Crystal record: Mn3Cu3Sn2 (P-3m1)

Mn3Cu3Sn2 was built from Mn3Sn (P63/mmc) by making a 2 + 2 superlattice of Mn and Cu (0001) planes.

Method
The geometry is from PBE (VASP, 500 eV cutoff) under symmetry constraints. Values from the machine-learned potential MACE-MPA-0 follow a separate relaxation.

Computing times, on virtual CPUs of a shared server
Method | k-points | One run
PBE (VASP) | 7×7×4 | 4.5 min on 16 CPUs
MACE-MPA-0 | n/a | under 1 s on 1 CPU
One run is the wall time to compute the 16-atom cell from scratch, at fixed geometry with those k-points, plus any analysis of its bands, orbitals and charges, which differs between methods.

The density of states is a broadened average over interpolated bands, and can be 20% or more from the value at the Fermi level itself. The formation energy's elemental references include antiferromagnetic fcc Mn. The spins were started parallel, and another order may lie lower.

Structure
The crystal is trigonal (P-3m1). Its primitive cell in extended XYZ format, in Å:
16
Lattice="5.5689 0 0 -2.7845 4.8228 0 0 0 8.7983" pbc="T T T"
Cu 0 1.492 3.316
Cu 1.492 4.077 3.316
Cu -1.492 4.077 3.316
Cu 2.784 3.331 5.483
Cu 1.292 0.746 5.483
Cu 4.277 0.746 5.483
Mn 0 1.532 7.722
Mn 1.458 4.057 7.722
Mn -1.458 4.057 7.722
Mn 2.784 3.291 1.076
Mn 1.327 0.766 1.076
Mn 4.242 0.766 1.076
Sn 0 3.215 1.159
Sn 0 3.215 5.493
Sn 2.784 1.608 3.306
Sn 2.784 1.608 7.64

Properties
Property | PBE | MACE-MPA-0
Formation energy (eV/atom) | 0.088 | 0.067
Spin moment per atom (μB) | 1.05 | n/a
Volume per atom (Å³) | 14.77 | 14.64
Bulk modulus (GPa) | n/a | 39
Density of states within 0.4 eV of E_F (states/eV per atom) | 0.70 | n/a

It has no band gap in PBE, and the states at the Fermi level are mainly Mn d.

Stability
At 0 K, MACE-MPA-0 finds no imaginary vibration in a supercell of 64 atoms. In PBE it is unstable against its elements.